Relaxed structures: In4Ga4SeSTe6

In In4Ga4SeSTe6, every In atom was replaced by Cu, Ag or Tl. Each began in the structure of In4Ga4SeSTe6, and the atoms and the lattice relaxed within its symmetry.

Ag4Ga4SeSTe6 (Pm), held on the lattice of In4Ga4SeSTe6, relaxed in PBEsol (GPAW):
{"group": "Pm", "cell": {"a": 7.184, "b": 4.168, "c": 13.707, "beta": 100.29}, "sites": [["Ag", "1a", 0.7201, 0, 0.1901], ["Ag", "1a", 0.9649, 0, 0.003], ["Ag", "1b", 0.2687, 0.5, 0.2814], ["Ag", "1b", 0.4609, 0.5, 0.0192], ["Ga", "1a", 0.2392, 0, 0.7793], ["Ga", "1a", 0.5684, 0, 0.4436], ["Ga", "1b", 0.0852, 0.5, 0.4853], ["Ga", "1b", 0.7411, 0.5, 0.7075], ["S", "1a", 0.242, 0, 0.4137], ["Se", "1b", 0.6377, 0.5, 0.3533], ["Te", "1a", 0.3371, 0, 0.1205], ["Te", "1a", 0.5654, 0, 0.9135], ["Te", "1a", 0.8453, 0, 0.6043], ["Te", "1b", 0.0184, 0.5, 0.8644], ["Te", "1b", 0.3668, 0.5, 0.6689], ["Te", "1b", 0.9386, 0.5, 0.1521]]}
